Tetragonal Cr3AgN from first principles

This crystal was modelled from Mn3AgN (Pm-3m) by replacing Mn by Cr.

Method
We optimised the atoms and lattice with plane-wave PBEsol in VASP, keeping the symmetry. We then ran r2SCAN (our DFT code) on the result.

Computing times, on virtual CPUs of a shared Intel Xeon (Granite Rapids) server
Method | k-points | One run
PBEsol (VASP) | 8×8×4 | not given
r2SCAN (our DFT code) | 8×8×4 | 87 s on 4 CPUs
HSE03 (our DFT code) | 4×4×2 | 93 s on 4 CPUs
One run is the wall time to compute the 10-atom cell from scratch, at fixed geometry with those k-points, plus any analysis of its bands, orbitals and charges, which differs between methods.

The density of states is a broadened average over interpolated bands, and can be 20% or more from the value at the Fermi level itself. Bulk Cr3AgN was computed with one antiparallel order, which can lower its symmetry. At its relaxed geometry under PBEsol, the parallel order ends about 110 meV per magnetic atom higher, and no other order was tried.

Structure
Tetragonal, P-4m2 (No. 115), with a = 3.874 Å, c = 3.935 Å
N 1c (1/2, 1/2, 1/2)
Cr 2g (1/2, 0, 0.471), 1b (1/2, 1/2, 0)
Ag 1a (0, 0, 0)

Properties
Method | Formation energy (eV/atom) | Volume per atom (Å³) | Density of states within 0.4 eV of E_F (states/eV per atom)
PBEsol | −0.076 | 11.81 | 0.87
r2SCAN | n/a | n/a | 0.46

It has no band gap in PBEsol, and the states at the Fermi level are mainly Cr d.

Stability
The machine-learned potential PET-OMat-S relaxes the crystal into a higher symmetry, or very nearly so.